Monoclinic Li4SbTaO6 from first principles

The starting structure is that of Na2IrO3 (C2/m), with Na replaced by Li and Ir replaced by equal parts of Sb and Ta in one ordered arrangement.

PBE: plane-wave DFT (VASP), gave the structure
PBE0@PBE: hybrid DFT (GPAW), at the PBE geometry
MACE-MPA-0: machine-learned potential, relaxed for itself

Computing times, on virtual CPUs of a shared server
Method | k-points | One run
PBE (VASP) | 5×5×5 | not given
r2SCAN (VASP) | 5×5×5 | not given
PBE0@PBE (GPAW) | 3×3×3 | 2.9 min on 2 CPUs
MACE-MPA-0 | n/a | under 1 s on 1 CPU
One run is the wall time to compute the 12-atom cell from scratch, at fixed geometry with those k-points, plus any analysis of its bands, orbitals and charges, which differs between methods.

A machine-learned potential finds that this structure, once disturbed, distorts and gains at least 37 meV per atom.

The crystal is monoclinic, C2 (No. 5), with a = 5.473 Å, b = 9.709 Å, c = 5.219 Å, β = 108.3°. Its sites are Li 2a (0, 0.002, 0), 2b (0, 0.527, 1/2), 2b (0, 0.823, 1/2), 2b (0, 0.143, 1/2); O 4c (0.267, 0.164, 0.232), 4c (0.215, 0.816, 0.233), 4c (0.224, 0.519, 0.235); Sb 2a (0, 0.338, 0); Ta 2a (0, 0.669, 0). Ta has 6 O at 2.00 to 2.05 Å; Sb has 6 O at 2.27 to 2.31 Å.

Property | Method and value
Band gap (eV) | PBE gives 3.08, PBE0@PBE gives 4.69
Formation energy (eV/atom) | PBE gives −2.100
Volume per atom (Å³) | PBE gives 10.97, MACE-MPA-0 gives 10.94

In PBE the gap is indirect; the valence edge is mainly O p and Sb s.

At 0 K, MACE-MPA-0 finds it unstable, with imaginary vibration at the zone centre (down to 114i cm⁻¹).